MoReS4 (Cm)

The starting structure is that of MoS2 (R3m), with half of the Mo replaced by Re in one ordered arrangement.

Method
We optimised the atoms and lattice with plane-wave PBE+D3(BJ) in GPAW, keeping the symmetry.

Computing times, on virtual CPUs of a shared server
Method | k-points | One run
PBE+D3(BJ) (GPAW) | 11×7×11 | 4.1 min on 8 CPUs
One run is the wall time to compute the 6-atom cell from scratch, at fixed geometry with those k-points, plus any analysis of its bands, orbitals and charges, which differs between methods.

The density of states is a broadened average over interpolated bands, and can be 20% or more from the value at the Fermi level itself. The formation energy's elemental references include the S8 molecule.

Structure
The crystal is monoclinic, Cm (No. 8), with a = 12.140 Å, b = 3.115 Å, c = 5.460 Å, β = 98.7°. Its sites are S 2a (0.8738, 0, 0.290), 2a (0.1266, 0, 0.375), 2a (0.3640, 0, 0.787), 2a (0.6366, 0, 0.880); Mo 2a (0.0002, 0, 0.982); Re 2a (0.5007, 0, 0.520).

Properties
Formation energy (eV/atom): PBE+D3(BJ) gives −0.725
Volume per atom (Å³): PBE+D3(BJ) gives 17.01
Density of states at E_F (states/eV per atom): PBE+D3(BJ) gives 0.44

It has no band gap in PBE+D3(BJ), and the states at the Fermi level are mainly Re d and Mo d.